Tetragonal Pt2Cu3Al5 from first principles

The starting structure is that of AlCu (Pm-3m), with 2/5 of the Cu replaced by Pt in one ordered arrangement.

Structure relaxed by PBE in a DFT program. Relaxed separately: the machine-learned potential PET-OMat-S and r2SCAN.

Computing times, on virtual CPUs of a shared Intel Xeon (Granite Rapids) server
Method | k-points | One run
PBE | 9×9×2 | 46 s on 1 CPU
r2SCAN | 9×9×2 | 28 s on 1 CPU
PET-OMat-S | n/a | under 1 s on 1 CPU
One run is the wall time to compute the 10-atom cell from scratch, at fixed geometry with those k-points, plus any analysis of its bands, orbitals and charges, which differs between methods.

A machine-learned potential finds that this structure, once disturbed, distorts and gains at least 10 meV per atom. The density of states is a broadened average over interpolated bands, and can be 20% or more from the value at the Fermi level itself. PBE: This metal's shear constants change too much with the k-mesh or smearing to give.

The crystal is tetragonal, P4/mmm (No. 123), with a = 3.143 Å, c = 14.191 Å. Its sites are Al 2g (0, 0, 0.2065), 1a (0, 0, 0), 2g (0, 0, 0.4018); Cu 2h (1/2, 1/2, 0.3085), 1d (1/2, 1/2, 1/2); Pt 2h (1/2, 1/2, 0.1058).

Property | PBE | PET-OMat-S | r2SCAN
Formation energy (eV/atom) | −0.487 | −0.491 | −0.523
Volume per atom (Å³) | 14.02 | 13.97 | 13.61
Bulk modulus (GPa) | 141 | 137 | 156
Density of states at E_F (states/eV per atom) | 0.30 | n/a | 0.25
Highest phonon at Γ (cm⁻¹) | 352 | 363 | 368

It has no band gap in PBE. With 12×12×3 k-points in place of 9×9×2, PBE gives a density of states at E_F of 0.25 states/eV per atom.

At 0 K, PBE finds no imaginary vibration at the zone centre, though PET-OMat-S finds it unstable, with imaginary vibration in a supercell of 40 atoms (down to 79i cm⁻¹).